Relaxed structures: LiAl3

Shear strain was applied to LiAl3 between [001] and [110]. The strain is the decrease of the right angle between them, in hundredths of a radian. Only the atoms relaxed in the strained cells.

LiAl3 (Pm-3m), +2.25% shear strain between [001] and [110], relaxed in PBE (GPAW):
{"group": "C2/m", "cell": {"a": 5.699, "b": 5.699, "c": 4.03, "beta": 91.29}, "sites": [["Al", "2b", 0, 0.5, 0], ["Al", "4f", 0.25, 0.25, 0.5], ["Li", "2a", 0, 0, 0]]}

LiAl3 (Pm-3m), +4.5% shear strain between [001] and [110], relaxed in PBE (GPAW):
{"group": "C2/m", "cell": {"a": 5.7, "b": 5.699, "c": 4.031, "beta": 92.58}, "sites": [["Al", "2b", 0, 0.5, 0], ["Al", "4f", 0.25, 0.25, 0.5], ["Li", "2a", 0, 0, 0]]}

LiAl3 (Pm-3m), +6.75% shear strain between [001] and [110], relaxed in PBE (GPAW):
{"group": "C2/m", "cell": {"a": 5.702, "b": 5.699, "c": 4.032, "beta": 93.87}, "sites": [["Al", "2b", 0, 0.5, 0], ["Al", "4f", 0.25, 0.25, 0.5], ["Li", "2a", 0, 0, 0]]}
